TaTi2N3 (Amm2)

TaTi2N3 was built from TaNb2N3 (Amm2; itself made from NbN by substitution) by replacing Nb by Ti.

How was it computed?
PBEsol: plane-wave DFT, gave the structure
HSE06: hybrid DFT, relaxed for itself

Computing times, on virtual CPUs of a shared Intel Xeon server
Method | k-points | One run
PBEsol | 14×13×13 | 3 min on 1 CPU
r2SCAN | 14×13×13 | 4.5 min on 1 CPU
HSE06 | 11×11×11 | 2 min on 8 CPUs
One run is the wall time to compute the 6-atom cell from scratch, at fixed geometry with those k-points, plus any analysis of its bands, orbitals and charges, which differs between methods.

The plasma energy is the unscreened one, from the bands' slopes on the Fermi surface, which was sampled on a fine grid of its own, and not on the k-mesh. It is not the plasmon's energy, which is shifted by transitions between bands. Among metals that have been measured, Drude fits to optical data mostly come within 10% of such values for simple and noble metals. They are up to about 40% lower for transition metals and their compounds, and lower still for strongly correlated ones. The mean over directions is a root mean square. Spin-orbit coupling can matter with Ta: in tests on metals with 5d elements, it lowered the plasma energy by 5% typically and 17% at most. The resistivity is only the part that phonons cause in a perfect, ordered crystal, by the Boltzmann equation with harmonic phonons and no thermal expansion. In tests, half of 74 compounds measured 1.1 to 2 times r2SCAN's value, or 1.2 to 2.1 times PBEsol's, in part from their defects. A quarter measured more, carbides often several times as much, and a few about a third less than was computed. Spin-orbit coupling is left out, and can matter with Ta: in tests with Ta, W, Re, Ir and Pt, leaving it out put the resistivity 4 to 36% low. With a mean free path under about 3 nm a real metal's resistivity begins to saturate. That is left out, and may be why PBEsol puts titanium's and vanadium's about 25% high. Vanadium's is 60% high in r2SCAN, which makes its coupling too strong. The mean over directions is the inverse of the mean conductivity, and is near a polycrystal's value. HSE06 tends to make a metal's bands too wide and its moments too large, so a GGA is often nearer to measurement.

Where are the atoms?
The crystal is orthorhombic (Amm2). Its primitive cell in extended XYZ format, in Å:
6
Lattice="-2.7471 0 0 0 2.8876 0 0 -1.4438 -7.5068" pbc="T T T"
N 0 1.444 -5.833
N 0 0 -3.359
N 0 1.444 -0.812
Ti -1.374 0 -6.638
Ti -1.374 1.444 -4.182
Ta -1.374 0 -1.696

What does the calculation predict?
Formation energy (eV/atom): PBEsol gives −1.474, HSE06 gives −1.376
Volume per atom (Å³): PBEsol gives 9.92, HSE06 gives 9.98
Resistivity from phonons at 300 K (mean over directions), in μΩ cm: PBEsol gives 43.9
Drude plasma energy (mean over directions), in eV: PBEsol gives 3.76

It has no band gap in PBEsol, and the states at the Fermi level are mainly Ti d and Ta d. It has none in HSE06 either. r2SCAN in a DFT program disagrees on the resistivity from phonons at 300 K (mean over directions), giving 75.8 μΩ cm.

What is known of its stability?
At 0 K, PBEsol finds no imaginary vibration in a supercell of 750 atoms.